Relaxed structures: LaMn2Si2C

In LaMn2Si2C, the spins of the Mn atoms were started parallel, alternating in sign from one plane of Mn to the next, or absent. Indices refer to the conventional cell of the ordered crystal (P4/mmm). The atoms, the lattice and the sizes of the moments relaxed in each state.

LaMn2Si2C (P4/mmm), spins ferromagnetic, unstable to distortion according to a learned potential, relaxed in BLYP (Quantum ESPRESSO):
{"group": "P4/mmm", "cell": {"a": 4.006, "c": 5.537}, "sites": [["C", "1b", 0, 0, 0.5], ["La", "1a", 0, 0, 0], ["Mn", "2e", 0, 0.5, 0.5], ["Si", "2h", 0.5, 0.5, 0.2408]]}

LaMn2Si2C (P4/mmm), spins alternating (001) planes, relaxed in PBEsol (VASP):
{"group": "P4/mmm", "cell": {"a": 3.901, "c": 5.362}, "sites": [["C", "1b", 0, 0, 0.5], ["La", "1a", 0, 0, 0], ["Mn", "2e", 0, 0.5, 0.5], ["Si", "2h", 0.5, 0.5, 0.2396]]}

LaMn2Si2C (P4/mmm), spins alternating (100) planes, relaxed in PBEsol (VASP):
{"group": "P4/mmm", "cell": {"a": 3.903, "c": 5.355}, "sites": [["C", "1b", 0, 0, 0.5], ["La", "1a", 0, 0, 0], ["Mn", "2e", 0, 0.5, 0.5], ["Si", "2h", 0.5, 0.5, 0.2402]]}

LaMn2Si2C (P4/mmm), no spin, relaxed in PBEsol (VASP):
{"group": "P4/mmm", "cell": {"a": 3.903, "c": 5.355}, "sites": [["C", "1b", 0, 0, 0.5], ["La", "1a", 0, 0, 0], ["Mn", "2e", 0, 0.5, 0.5], ["Si", "2h", 0.5, 0.5, 0.2403]]}

LaMn2Si2C (P4/mmm), no spin, relaxed in BLYP (Quantum ESPRESSO):
{"group": "P4/mmm", "cell": {"a": 4.007, "c": 5.53}, "sites": [["C", "1b", 0, 0, 0.5], ["La", "1a", 0, 0, 0], ["Mn", "2e", 0, 0.5, 0.5], ["Si", "2h", 0.5, 0.5, 0.2422]]}
